Computed properties of LaZnCu4 (F-43m)

LaZnCu4 was built from LaAuCu4 (F-43m) by replacing Au by Zn.

r2SCAN: meta-GGA DFT, gave the structure
HSE06: hybrid DFT, relaxed for itself

Computing times, on virtual CPUs of a shared AMD EPYC server
Method | k-points | One run
r2SCAN | 9×9×9 | 32 s on 1 CPU
r2SCAN+SOC | 9×9×9 | 91 s on 1 CPU
HSE06 | 7×7×7 | 1.9 min on 4 CPUs
One run is the wall time to compute the 6-atom cell from scratch, at fixed geometry with those k-points, plus any analysis of its bands, orbitals and charges, which differs between methods.

The plasma energy is the unscreened one, from the bands' slopes on the Fermi surface, which was sampled on a fine grid of its own, and not on the k-mesh. It is not the plasmon's energy, which is shifted by transitions between bands. Among metals that have been measured, Drude fits to optical data mostly come within 10% of such values for simple and noble metals. They are up to about 40% lower for transition metals and their compounds, and lower still for strongly correlated ones. The resistivity is only the part that phonons cause in a perfect, ordered crystal, by the Boltzmann equation with harmonic phonons and no thermal expansion. In tests, half of 74 compounds measured 1.1 to 2 times r2SCAN's value, or 1.2 to 2.1 times PBEsol's, in part from their defects. A quarter measured more, carbides often several times as much, and a few about a third less than was computed. HSE06 tends to make a metal's bands too wide and its moments too large, so a GGA is often nearer to measurement.

data_LaZnCu4
_symmetry_space_group_name_H-M 'F-43m'
_symmetry_Int_Tables_number 216
_cell_length_a 7.214
_cell_length_b 7.214
_cell_length_c 7.214
_cell_angle_alpha 90
_cell_angle_beta 90
_cell_angle_gamma 90
loop_
_atom_site_label
_atom_site_fract_x
_atom_site_fract_y
_atom_site_fract_z
Cu1 0.1226 0.1226 0.6226
La1 0 0 0
Zn1 0.25 0.25 0.25

Method | Formation energy (eV/atom) | Volume per atom (Å³) | Resistivity from phonons at 300 K (mean over directions), in μΩ cm | Drude plasma energy (mean over directions), in eV
r2SCAN | −0.151 | 15.65 | 32.5 | 4.34
HSE06 | −0.192 | 16.24 | n/a | n/a

It has no band gap in r2SCAN. It has none in HSE06 either.

At 0 K, r2SCAN finds no imaginary vibration in a supercell of 48 atoms.